Hexagonal Mg3PtAl3Si2 from first principles

Mg3PtAl3Si2 was built from Mg3RhAl3Si2 (P-62m) by replacing Rh by Pt.

The geometry is from r2SCAN (our DFT code, 500 eV cutoff) under symmetry constraints. Values from PBEsol (our DFT code) and the machine-learned potential PET-OMat-S follow a separate relaxation.

Computing times, on virtual CPUs of a shared AMD EPYC server
Method | k-points | One run
r2SCAN (our DFT code) | 5×5×8 | 38 s on 1 CPU
PBEsol (our DFT code) | 5×5×8 | 26 s on 1 CPU
TM (VASP) | 5×5×8 | not given
rSCAN (GPAW) | 5×5×8 | not given
HSE06 (our DFT code) | 5×5×8 | 58 s on 4 CPUs
PET-OMat-S | n/a | under 1 s on 1 CPU
One run is the wall time to compute the 9-atom cell from scratch, at fixed geometry with those k-points, plus any analysis of its bands, orbitals and charges, which differs between methods.

The resistivity is only the part that phonons cause in a perfect, ordered crystal, by the Boltzmann equation with harmonic phonons and no thermal expansion. In tests, half of 74 compounds measured 1.1 to 2 times r2SCAN's value, or 1.2 to 2.1 times PBEsol's, in part from their defects. A quarter measured more, carbides often several times as much, and a few about a third less than was computed. Spin-orbit coupling is left out, and can matter with Pt: in tests with Ta, W, Re, Ir and Pt, leaving it out put the resistivity 4 to 36% low. The mean over directions is the inverse of the mean conductivity, and is near a polycrystal's value.

data_Mg3PtAl3Si2
_symmetry_space_group_name_H-M 'P-62m'
_symmetry_Int_Tables_number 189
_cell_length_a 6.669
_cell_length_b 6.669
_cell_length_c 4.006
_cell_angle_alpha 90
_cell_angle_beta 90
_cell_angle_gamma 120
loop_
_atom_site_label
_atom_site_fract_x
_atom_site_fract_y
_atom_site_fract_z
Mg1 0 0.5943 0
Al1 0 0.2464 0.5
Si1 0.3333 0.6667 0.5
Pt1 0 0 0

Method | Formation energy (eV/atom) | Volume per atom (Å³) | Resistivity from phonons at 300 K (mean over directions), in μΩ cm | Bulk modulus (GPa)
r2SCAN | −0.438 | 17.15 | 11.8 | n/a
PBEsol | −0.420 | 17.07 | 11.4 | 92
PET-OMat-S | −0.401 | 17.47 | n/a | 83

It has no band gap in r2SCAN, and the states at the Fermi level are mainly Si p and Al p. It has none in HSE06 either.

At 0 K, r2SCAN finds no imaginary vibration in a supercell of 108 atoms.